Relaxed structures: K2MgZrS4

In K2MgZrS4, a fraction x of the S atoms was replaced by Se. Every composition used one cell of 8 atoms with 4 of these sites, and the atoms and the lattice relaxed.

K2MgZrS4 (P2/m), relaxed in r2SCAN (VASP):
{"group": "P2/m", "cell": {"a": 6.642, "b": 3.835, "c": 7.585, "beta": 107.15}, "sites": [["K", "1a", 0, 0, 0], ["K", "1e", 0.5, 0.5, 0], ["Mg", "1f", 0, 0.5, 0.5], ["S", "2m", 0.2374, 0, 0.6896], ["S", "2n", 0.2753, 0.5, 0.3035], ["Zr", "1g", 0.5, 0, 0.5]]}

K2MgZrS4 (P2/m), relaxed in PBEsol (VASP):
{"group": "P2/m", "cell": {"a": 6.595, "b": 3.799, "c": 7.523, "beta": 107.2}, "sites": [["K", "1a", 0, 0, 0], ["K", "1e", 0.5, 0.5, 0], ["Mg", "1f", 0, 0.5, 0.5], ["S", "2m", 0.238, 0, 0.6907], ["S", "2n", 0.2758, 0.5, 0.3025], ["Zr", "1g", 0.5, 0, 0.5]]}

K2MgZrSeS3 (Pm), relaxed in PBEsol (VASP):
{"group": "Pm", "cell": {"a": 6.701, "b": 3.825, "c": 7.605, "beta": 107.22}, "sites": [["K", "1a", 0.9967, 0, 0.0025], ["K", "1b", 0.5089, 0.5, 0.0065], ["Mg", "1b", 0.9915, 0.5, 0.4947], ["S", "1a", 0.7633, 0, 0.3085], ["S", "1b", 0.2791, 0.5, 0.3029], ["S", "1b", 0.72, 0.5, 0.6922], ["Se", "1a", 0.2371, 0, 0.6975], ["Zr", "1a", 0.5034, 0, 0.4954]]}

K2MgZrSe2S2 (P2/m), relaxed in PBEsol (VASP):
{"group": "P2/m", "cell": {"a": 6.807, "b": 3.853, "c": 7.694, "beta": 107.18}, "sites": [["K", "1a", 0, 0, 0], ["K", "1e", 0.5, 0.5, 0], ["Mg", "1f", 0, 0.5, 0.5], ["S", "2n", 0.2834, 0.5, 0.3085], ["Se", "2m", 0.2357, 0, 0.6981], ["Zr", "1g", 0.5, 0, 0.5]]}

K2MgZrSe3S (Pm), relaxed in PBEsol (VASP):
{"group": "Pm", "cell": {"a": 6.855, "b": 3.905, "c": 7.767, "beta": 107.21}, "sites": [["K", "1a", 0.0069, 0, 0.008], ["K", "1b", 0.4946, 0.5, 0], ["Mg", "1b", 0.001, 0.5, 0.4951], ["S", "1b", 0.2837, 0.5, 0.3086], ["Se", "1a", 0.2345, 0, 0.6926], ["Se", "1a", 0.7607, 0, 0.3009], ["Se", "1b", 0.7259, 0.5, 0.7005], ["Zr", "1a", 0.4928, 0, 0.4943]]}

K2MgZrSe4 (P2/m), relaxed in PBEsol (VASP):
{"group": "P2/m", "cell": {"a": 6.907, "b": 3.961, "c": 7.842, "beta": 107.21}, "sites": [["K", "1a", 0, 0, 0], ["K", "1e", 0.5, 0.5, 0], ["Mg", "1f", 0, 0.5, 0.5], ["Se", "2m", 0.238, 0, 0.6934], ["Se", "2n", 0.2746, 0.5, 0.2997], ["Zr", "1g", 0.5, 0, 0.5]]}
